Relaxed structures: Zr3Nb2O10

A uniaxial stress strained Zr3Nb2O10 along [100]. Positive strain is tensile. Indices refer to the conventional cell of the ordered crystal (C2/m). On the cubic axes of the simpler crystal in which Nb and Zr aren't told apart, [100] is of the type <332>. The atoms and the rest of the lattice relaxed, so that the only stress is the imposed one.

Zr3Nb2O10 (C2/m), -0.8% uniaxial strain along [100], relaxed in PBEsol (Quantum ESPRESSO):
{"group": "C2/m", "cell": {"a": 11.688, "b": 3.57, "c": 8.691, "beta": 119.51}, "sites": [["Nb", "4i", 0.1, 0.5, 0.9017], ["O", "4i", 0.0028, 0, 0.7564], ["O", "4i", 0.0986, 0.5, 0.1446], ["O", "4i", 0.0989, 0.5, 0.6532], ["O", "4i", 0.2001, 0, 0.0441], ["O", "4i", 0.2006, 0, 0.5504], ["Zr", "2c", 0, 0, 0.5], ["Zr", "4i", 0.2, 0, 0.2971]]}

Zr3Nb2O10 (C2/m), -1.6% uniaxial strain along [100], relaxed in PBEsol (Quantum ESPRESSO):
{"group": "C2/m", "cell": {"a": 11.594, "b": 3.583, "c": 8.697, "beta": 119.29}, "sites": [["Nb", "4i", 0.0999, 0.5, 0.9019], ["O", "4i", 0.0035, 0, 0.7568], ["O", "4i", 0.0981, 0.5, 0.653], ["O", "4i", 0.0995, 0.5, 0.1451], ["O", "4i", 0.1996, 0, 0.044], ["O", "4i", 0.2011, 0, 0.5507], ["Zr", "2c", 0, 0, 0.5], ["Zr", "4i", 0.2001, 0, 0.2972]]}

Zr3Nb2O10 (C2/m), -2.4% uniaxial strain along [100], relaxed in PBEsol (Quantum ESPRESSO):
{"group": "C2/m", "cell": {"a": 11.5, "b": 3.596, "c": 8.703, "beta": 119.06}, "sites": [["Nb", "4i", 0.0997, 0.5, 0.9022], ["O", "4i", 0.0042, 0, 0.7574], ["O", "4i", 0.0973, 0.5, 0.6527], ["O", "4i", 0.1007, 0.5, 0.1459], ["O", "4i", 0.1991, 0, 0.044], ["O", "4i", 0.2016, 0, 0.5508], ["Zr", "2c", 0, 0, 0.5], ["Zr", "4i", 0.2003, 0, 0.2974]]}

Zr3Nb2O10 (C2/m), -2.4% uniaxial strain along [100], other dimensions held, relaxed in PBEsol (Quantum ESPRESSO):
{"group": "C2/m", "cell": {"a": 11.5, "b": 3.557, "c": 8.633, "beta": 119.11}, "sites": [["Nb", "4i", 0.0996, 0.5, 0.9018], ["O", "4i", 0.0036, 0, 0.7569], ["O", "4i", 0.0979, 0.5, 0.6529], ["O", "4i", 0.0999, 0.5, 0.1457], ["O", "4i", 0.1994, 0, 0.0437], ["O", "4i", 0.2012, 0, 0.5506], ["Zr", "2c", 0, 0, 0.5], ["Zr", "4i", 0.2003, 0, 0.2973]]}
